Relaxed structures: Sc5InN6

In Sc5InN6, every In atom was replaced by Al, Ga or Y. Each began in the structure of Sc5InN6, and the atoms and the lattice relaxed within its symmetry.

Sc5AlN6 (P4/mmm), relaxed in r2SCAN (VASP):
{"group": "P4/mmm", "cell": {"a": 3.157, "c": 13.268}, "sites": [["Al", "1a", 0, 0, 0], ["N", "1b", 0, 0, 0.5], ["N", "1c", 0.5, 0.5, 0], ["N", "2g", 0, 0, 0.1549], ["N", "2h", 0.5, 0.5, 0.3298], ["Sc", "1d", 0.5, 0.5, 0.5], ["Sc", "2g", 0, 0, 0.329], ["Sc", "2h", 0.5, 0.5, 0.1583]]}

Sc5GaN6 (P4/mmm), relaxed in r2SCAN (VASP):
{"group": "P4/mmm", "cell": {"a": 3.17, "c": 13.357}, "sites": [["Ga", "1a", 0, 0, 0], ["N", "1b", 0, 0, 0.5], ["N", "1c", 0.5, 0.5, 0], ["N", "2g", 0, 0, 0.1606], ["N", "2h", 0.5, 0.5, 0.3311], ["Sc", "1d", 0.5, 0.5, 0.5], ["Sc", "2g", 0, 0, 0.3307], ["Sc", "2h", 0.5, 0.5, 0.1603]]}

Sc5YN6 (P4/mmm), relaxed in r2SCAN (VASP):
{"group": "P4/mmm", "cell": {"a": 3.248, "c": 13.716}, "sites": [["N", "1b", 0, 0, 0.5], ["N", "1c", 0.5, 0.5, 0], ["N", "2g", 0, 0, 0.1758], ["N", "2h", 0.5, 0.5, 0.3368], ["Sc", "1d", 0.5, 0.5, 0.5], ["Sc", "2g", 0, 0, 0.3372], ["Sc", "2h", 0.5, 0.5, 0.1751], ["Y", "1a", 0, 0, 0]]}

Sc5GaN6 (P4/mmm), held on the lattice of Sc5InN6, relaxed in r2SCAN (VASP):
{"group": "P4/mmm", "cell": {"a": 3.205, "c": 13.654}, "sites": [["Ga", "1a", 0, 0, 0], ["N", "1b", 0, 0, 0.5], ["N", "1c", 0.5, 0.5, 0], ["N", "2g", 0, 0, 0.1605], ["N", "2h", 0.5, 0.5, 0.3311], ["Sc", "1d", 0.5, 0.5, 0.5], ["Sc", "2g", 0, 0, 0.3309], ["Sc", "2h", 0.5, 0.5, 0.1597]]}
